Crystal record: Mg3CdPt4In4 (P-43m)

This crystal was derived from MgPtIn (F-43m) by replacing 25% of the Mg by Cd in an ordered pattern.

Method
The DFT code relaxed the cell in r2SCAN, with the DFT code's soft PAW datasets, plane waves to 500 eV, Gaussian smearing of 0.1 eV. A copy was also relaxed with the hybrid HISS and PBEsol.

Computing times, on virtual CPUs of a shared Intel Xeon server
Method | k-points | One run
r2SCAN | 5×5×5 | 95 s on 1 CPU
PBEsol | 5×5×5 | 82 s on 1 CPU
r2SCAN+rVV10+SOC | 5×5×5 | 3.5 min on 2 CPUs
HISS | 5×5×5 | 3.7 min on 8 CPUs
One run is the wall time to compute the 12-atom cell from scratch, at fixed geometry with those k-points, plus any analysis of its bands, orbitals and charges, which differs between methods.

HISS tends to make a metal's bands too wide and its moments too large, so a GGA is often nearer to measurement. HISS is a doubly range-separated hybrid on PBE, with exact exchange only at middle range. The density of states is a broadened average over interpolated bands, and can be 20% or more from the value at the Fermi level itself. The k-mesh alone can make changes of about 3% in the density of states, so its trend here is hardly resolved.

Properties
Property | r2SCAN | HISS | PBEsol
Formation energy (eV/atom) | −0.631 | n/a | −0.515
Volume per atom (Å³) | 21.22 | 21.22 | 20.95
Bulk modulus (GPa) | n/a | n/a | 94
Density of states within 0.4 eV of E_F (states/eV per atom) | 0.41 | 0.36 | 0.43
Shear modulus (GPa) | n/a | n/a | 17

It has no band gap in r2SCAN. It has none in HISS either.

Stability
At 0 K, r2SCAN finds no imaginary vibration at the zone centre.

Structure
The crystal is cubic (P-43m). Its primitive cell in JSON:
{"lattice_angstrom": [[0.0, 0.0, -6.3386], [0.0, -6.3386, 0.0], [-6.3386, 0.0, 0.0]], "species": ["Cd", "Mg", "Mg", "Mg", "In", "In", "In", "In", "Pt", "Pt", "Pt", "Pt"], "fractional": [[0.0, 0.0, 0.0], [0.0, 0.5, 0.5], [0.5, 0.0, 0.5], [0.5, 0.5, 0.0], [0.5, 0.5, 0.5], [0.5, 0.0, 0.0], [0.0, 0.5, 0.0], [0.0, 0.0, 0.5], [0.2526, 0.2526, 0.2526], [0.2526, 0.7474, 0.7474], [0.7474, 0.2526, 0.7474], [0.7474, 0.7474, 0.2526]]}